Relaxed structures: Mg2SnGeO6

A uniaxial stress strained Mg2SnGeO6 along [11-20]. Positive strain is tensile. The atoms and the rest of the lattice relaxed, so that the only stress is the imposed one.

Mg2SnGeO6 (R3), -1% uniaxial strain along [11-20], relaxed in PBE (GPAW):
10
Lattice="2.5638 -4.6889 -1.5055 0.0009 -4.6829 2.9939 -2.562 -4.6879 -1.5055" pbc="T T T"
O -0.919 -5.899 -1.678
O 1.071 -8.142 -1.496
O -1.803 -8.139 -0.209
Sn 0.005 -11.974 -0.021
Mg 0.007 -9.032 -0.004
O 1.885 -5.901 0.014
Mg -0.002 -5.04 -0.012
Ge -0.001 -2.138 0.003
O -0.959 -5.893 1.637
O 0.731 -8.141 1.679

Mg2SnGeO6 (R3), +1% uniaxial strain along [11-20], relaxed in PBE (GPAW):
10
Lattice="2.6141 -4.6664 -1.4833 -0.0006 -4.672 2.9833 -2.6152 -4.667 -1.4833" pbc="T T T"
O -0.946 -5.874 -1.646
O 1.1 -8.108 -1.467
O -1.849 -8.112 -0.189
Sn -0.004 -11.93 0.021
Mg -0.006 -8.987 0.004
O 1.928 -5.872 0.032
Mg 0.002 -5.027 0.011
Ge 0.001 -2.128 -0.003
O -0.985 -5.88 1.64
O 0.75 -8.109 1.681

Mg2SnGeO6 (R3), +2% uniaxial strain along [11-20], relaxed in PBE (GPAW):
10
Lattice="2.64 -4.6566 -1.4734 -0.0006 -4.6671 2.9784 -2.6411 -4.6573 -1.4733" pbc="T T T"
O -0.957 -5.863 -1.631
O 1.114 -8.093 -1.454
O -1.872 -8.1 -0.179
Sn -0.006 -11.91 0.039
Mg -0.012 -8.965 0.007
O 1.952 -5.859 0.04
Mg 0.003 -5.021 0.022
Ge 0.002 -2.124 -0.006
O -0.995 -5.875 1.64
O 0.761 -8.095 1.681

Mg2SnGeO6 (R3), +2% uniaxial strain along [11-20], other dimensions held, relaxed in PBE (GPAW):
10
Lattice="2.6406 -4.6748 -1.4946 0 -4.6748 2.9893 -2.6406 -4.6748 -1.4946" pbc="T T T"
O -0.955 -5.888 -1.66
O 1.113 -8.122 -1.486
O -1.873 -8.123 -0.197
Sn -0.003 -11.944 0.009
Mg -0.008 -8.987 -0.008
O 1.953 -5.883 0.023
Mg 0.003 -5.037 0.007
Ge 0.002 -2.132 -0.008
O -0.993 -5.891 1.64
O 0.763 -8.116 1.68
